Relaxed structures: CuInTe2

In CuInTe2, one In atom in 8 was replaced by Fe, Mo or Sb. All runs used one cell of 32 atoms, in which the atoms and the lattice relaxed.

Fe substituting for In in CuInTe2 (I-42d), 1 in 8, spin-polarized, relaxed in r2SCAN (our DFT code):
{"group": "I-4", "cell": {"a": 8.784, "c": 24.743}, "sites": [["Cu", "4e", 0, 0, 0.2522], ["Cu", "4f", 0, 0.5, 0.5014], ["Cu", "8g", 0.2457, 0.2483, 0.8764], ["Fe", "2a", 0, 0, 0], ["In", "2b", 0, 0, 0.5], ["In", "2c", 0, 0.5, 0.25], ["In", "2d", 0, 0.5, 0.75], ["In", "8g", 0.2449, 0.7527, 0.8768], ["Te", "8g", 0.0163, 0.7642, 0.6855], ["Te", "8g", 0.0167, 0.2678, 0.4376], ["Te", "8g", 0.0172, 0.7689, 0.188], ["Te", "8g", 0.0172, 0.2518, 0.9422]]}

Fe substituting for In in CuInTe2 (I-42d), 1 in 8, spin-polarized, relaxed in PBEsol (our DFT code):
{"group": "I-4", "cell": {"a": 8.675, "c": 24.608}, "sites": [["Cu", "4e", 0, 0, 0.2521], ["Cu", "4f", 0, 0.5, 0.5018], ["Cu", "8g", 0.2436, 0.248, 0.8767], ["Fe", "2a", 0, 0, 0], ["In", "2b", 0, 0, 0.5], ["In", "2c", 0, 0.5, 0.25], ["In", "2d", 0, 0.5, 0.75], ["In", "8g", 0.2426, 0.7516, 0.8775], ["Te", "8g", 0.0184, 0.7708, 0.1878], ["Te", "8g", 0.0187, 0.7663, 0.6854], ["Te", "8g", 0.0189, 0.27, 0.4376], ["Te", "8g", 0.0198, 0.2495, 0.9438]]}

Fe substituting for In in CuInTe2 (I-42d), 1 in 8, spin-polarized, relaxed in r2SCAN+rVV10 (our DFT code):
{"group": "I-4", "cell": {"a": 8.737, "c": 24.59}, "sites": [["Cu", "4e", 0, 0, 0.2524], ["Cu", "4f", 0, 0.5, 0.5015], ["Cu", "8g", 0.2456, 0.2482, 0.8764], ["Fe", "2a", 0, 0, 0], ["In", "2b", 0, 0, 0.5], ["In", "2c", 0, 0.5, 0.25], ["In", "2d", 0, 0.5, 0.75], ["In", "8g", 0.2447, 0.7529, 0.8769], ["Te", "8g", 0.0166, 0.7644, 0.6854], ["Te", "8g", 0.017, 0.2683, 0.4376], ["Te", "8g", 0.0175, 0.7694, 0.1881], ["Te", "8g", 0.0178, 0.252, 0.9423]]}

Fe substituting for In in CuInTe2 (I-42d), 1 in 8, spin-polarized, relaxed in HSE06 (our DFT code) (doubtful):
{"group": "I-4", "cell": {"a": 8.763, "c": 25.121}, "sites": [["Cu", "4e", 0, 0, 0.2501], ["Cu", "4f", 0, 0.5, 0.5015], ["Cu", "8g", 0.2459, 0.2507, 0.8758], ["Fe", "2a", 0, 0, 0], ["In", "2b", 0, 0, 0.5], ["In", "2c", 0, 0.5, 0.25], ["In", "2d", 0, 0.5, 0.75], ["In", "8g", 0.2446, 0.7495, 0.8768], ["Te", "8g", 0.0141, 0.7645, 0.6871], ["Te", "8g", 0.0143, 0.7647, 0.1871], ["Te", "8g", 0.0148, 0.2653, 0.4375], ["Te", "8g", 0.0153, 0.2543, 0.9403]]}

Mo substituting for In in CuInTe2 (I-42d), 1 in 8, spin-polarized, relaxed in r2SCAN (our DFT code):
{"group": "I-4", "cell": {"a": 8.786, "c": 24.834}, "sites": [["Cu", "4e", 0, 0, 0.2514], ["Cu", "4f", 0, 0.5, 0.5002], ["Cu", "8g", 0.2463, 0.2464, 0.8759], ["In", "2b", 0, 0, 0.5], ["In", "2c", 0, 0.5, 0.25], ["In", "2d", 0, 0.5, 0.75], ["In", "8g", 0.2457, 0.7487, 0.8762], ["Mo", "2a", 0, 0, 0], ["Te", "8g", 0.0155, 0.7682, 0.1879], ["Te", "8g", 0.0168, 0.267, 0.4374], ["Te", "8g", 0.0181, 0.2532, 0.9421], ["Te", "8g", 0.02, 0.7648, 0.6863]]}

Mo substituting for In in CuInTe2 (I-42d), 1 in 8, spin-polarized, relaxed in PBEsol (our DFT code):
{"group": "I-4", "cell": {"a": 8.715, "c": 24.586}, "sites": [["Cu", "4e", 0, 0, 0.2517], ["Cu", "4f", 0, 0.5, 0.5004], ["Cu", "8g", 0.2454, 0.7534, 0.124], ["In", "2b", 0, 0, 0.5], ["In", "2c", 0, 0.5, 0.25], ["In", "2d", 0, 0.5, 0.75], ["In", "8g", 0.2443, 0.7483, 0.8763], ["Mo", "2a", 0, 0, 0], ["Te", "8g", 0.0169, 0.7703, 0.1879], ["Te", "8g", 0.018, 0.2689, 0.4375], ["Te", "8g", 0.0212, 0.2527, 0.943], ["Te", "8g", 0.0226, 0.7663, 0.6861]]}

Mo substituting for In in CuInTe2 (I-42d), 1 in 8, spin-polarized, relaxed in r2SCAN+rVV10 (our DFT code):
{"group": "I-4", "cell": {"a": 8.738, "c": 24.682}, "sites": [["Cu", "4e", 0, 0, 0.2514], ["Cu", "4f", 0, 0.5, 0.5003], ["Cu", "8g", 0.2462, 0.7538, 0.124], ["In", "2b", 0, 0, 0.5], ["In", "2c", 0, 0.5, 0.25], ["In", "2d", 0, 0.5, 0.75], ["In", "8g", 0.2456, 0.7482, 0.8762], ["Mo", "2a", 0, 0, 0], ["Te", "8g", 0.0154, 0.7686, 0.1878], ["Te", "8g", 0.0171, 0.2674, 0.4374], ["Te", "8g", 0.0187, 0.2539, 0.9421], ["Te", "8g", 0.0207, 0.7652, 0.6863]]}

Mo substituting for In in CuInTe2 (I-42d), 1 in 8, spin-polarized, relaxed in HSE06 (our DFT code):
{"group": "I-4", "cell": {"a": 8.813, "c": 24.93}, "sites": [["Cu", "4e", 0, 0, 0.2515], ["Cu", "4f", 0, 0.5, 0.5], ["Cu", "8g", 0.2463, 0.2471, 0.8759], ["In", "2b", 0, 0, 0.5], ["In", "2c", 0, 0.5, 0.25], ["In", "2d", 0, 0.5, 0.75], ["In", "8g", 0.2475, 0.7498, 0.876], ["Mo", "2a", 0, 0, 0], ["Te", "8g", 0.0131, 0.7654, 0.1879], ["Te", "8g", 0.0138, 0.2512, 0.9415], ["Te", "8g", 0.0148, 0.2642, 0.4375], ["Te", "8g", 0.0161, 0.762, 0.6862]]}

Sb substituting for In in CuInTe2 (I-42d), 1 in 8, relaxed in r2SCAN (our DFT code):
{"group": "I-4", "cell": {"a": 8.861, "c": 25.007}, "sites": [["Cu", "4e", 0, 0, 0.2476], ["Cu", "4f", 0, 0.5, 0.001], ["Cu", "8g", 0.2467, 0.247, 0.3738], ["In", "2b", 0, 0, 0.5], ["In", "2c", 0, 0.5, 0.25], ["In", "2d", 0, 0.5, 0.75], ["In", "8g", 0.2472, 0.2491, 0.6258], ["Sb", "2a", 0, 0, 0], ["Te", "8g", 0.0161, 0.2657, 0.4373], ["Te", "8g", 0.0163, 0.765, 0.1867], ["Te", "8g", 0.0164, 0.7695, 0.6894], ["Te", "8g", 0.0179, 0.2802, 0.934]]}

Sb substituting for In in CuInTe2 (I-42d), 1 in 8, relaxed in PBEsol (our DFT code):
{"group": "I-4", "cell": {"a": 8.786, "c": 24.777}, "sites": [["Cu", "4e", 0, 0, 0.2478], ["Cu", "4f", 0, 0.5, 0.0016], ["Cu", "8g", 0.2468, 0.247, 0.3738], ["In", "2b", 0, 0, 0.5], ["In", "2c", 0, 0.5, 0.25], ["In", "2d", 0, 0.5, 0.75], ["In", "8g", 0.2475, 0.2495, 0.6257], ["Sb", "2a", 0, 0, 0], ["Te", "8g", 0.0178, 0.7709, 0.6893], ["Te", "8g", 0.0179, 0.2671, 0.4371], ["Te", "8g", 0.0182, 0.7668, 0.1867], ["Te", "8g", 0.0197, 0.282, 0.9343]]}

Sb substituting for In in CuInTe2 (I-42d), 1 in 8, relaxed in r2SCAN+rVV10 (our DFT code):
{"group": "I-4", "cell": {"a": 8.813, "c": 24.847}, "sites": [["Cu", "4e", 0, 0, 0.2475], ["Cu", "4f", 0, 0.5, 0.0013], ["Cu", "8g", 0.2464, 0.2468, 0.3738], ["In", "2b", 0, 0, 0.5], ["In", "2c", 0, 0.5, 0.25], ["In", "2d", 0, 0.5, 0.75], ["In", "8g", 0.2471, 0.2492, 0.6257], ["Sb", "2a", 0, 0, 0], ["Te", "8g", 0.0165, 0.266, 0.4373], ["Te", "8g", 0.0166, 0.7699, 0.6895], ["Te", "8g", 0.0167, 0.7652, 0.1866], ["Te", "8g", 0.0185, 0.2809, 0.934]]}

Sb substituting for In in CuInTe2 (I-42d), 1 in 8, relaxed in HSE06 (our DFT code):
{"group": "I-4", "cell": {"a": 8.877, "c": 25.141}, "sites": [["Cu", "4e", 0, 0, 0.2476], ["Cu", "4f", 0, 0.5, 0.0012], ["Cu", "8g", 0.2468, 0.2475, 0.3738], ["In", "2b", 0, 0, 0.5], ["In", "2c", 0, 0.5, 0.25], ["In", "2d", 0, 0.5, 0.75], ["In", "8g", 0.2467, 0.2485, 0.626], ["Sb", "2a", 0, 0, 0], ["Te", "8g", 0.0132, 0.762, 0.1868], ["Te", "8g", 0.0133, 0.2628, 0.4373], ["Te", "8g", 0.0141, 0.7666, 0.6894], ["Te", "8g", 0.0143, 0.2769, 0.934]]}

Sb substituting for In in CuInTe2 (I-42d), 1 in 8, relaxed in LDA (SIESTA):
{"group": "I-4", "cell": {"a": 8.727, "c": 24.63}, "sites": [["Cu", "4e", 0, 0, 0.2476], ["Cu", "4f", 0, 0.5, 0.0019], ["Cu", "8g", 0.2468, 0.2471, 0.3738], ["In", "2b", 0, 0, 0.5], ["In", "2c", 0, 0.5, 0.25], ["In", "2d", 0, 0.5, 0.75], ["In", "8g", 0.2471, 0.2492, 0.6258], ["Sb", "2a", 0, 0, 0], ["Te", "8g", 0.0182, 0.7713, 0.6894], ["Te", "8g", 0.0183, 0.2672, 0.4371], ["Te", "8g", 0.0183, 0.7669, 0.1867], ["Te", "8g", 0.0198, 0.2832, 0.934]]}
